Orthorhombic SrCuOS from first principles

SrCuOS was modelled from CaCuOS (Pmmm; itself made from CaCuO2 by substitution) by replacing Ca by Sr.

Method
PBE: plane-wave DFT (VASP), gave the structure
SevenNet-0: machine-learned potential, relaxed for itself

Computing times, on virtual CPUs of a shared server
Method | k-points | One run
PBE (VASP) | 9×9×8 | 3.1 min on 1 CPU
SevenNet-0 | n/a | under 1 s on 1 CPU
One run is the wall time to compute the 4-atom cell from scratch, at fixed geometry with those k-points, plus any analysis of its bands, orbitals and charges, which differs between methods.

A machine-learned potential finds that this structure, once disturbed, distorts and gains at least 152 meV per atom. The density of states is a broadened average over interpolated bands, and can be 20% or more from the value at the Fermi level itself. The orbitals' densities at the program's own Fermi level add up to more than the PBE density of states. Two such values in three are over 10% too low, and some by half. The formation energy's elemental references include the S8 molecule. The Fermi velocity is from interpolated bands, which at times puts it 10 to 20% too low.

Structure
The crystal is orthorhombic (Pmmm). Its primitive cell in POSCAR format:
SrCuOS
1.0
3.9064 0 0
0 4.2764 0
0 0 4.4273
O S Sr Cu
1 1 1 1
Direct
0 0.5 0
0 0 0.5
0.5 0.5 0.5
0 0 0

Properties
Formation energy (eV/atom): PBE gives −1.188, SevenNet-0 gives −1.209
Volume per atom (Å³): PBE gives 18.49, SevenNet-0 gives 17.68
Density of states at E_F (states/eV per atom): PBE gives 0.31
Highest phonon at Γ (cm⁻¹): SevenNet-0 gives 382
Mean Fermi velocity (10⁵ m/s): PBE gives 5.1

It has no band gap in PBE, and the states at the Fermi level are mainly O p, Cu d and S p.

Stability
At 0 K, local-orbital PBEsol in the program SIESTA finds it unstable, with imaginary vibration at the zone centre (down to 96i cm⁻¹).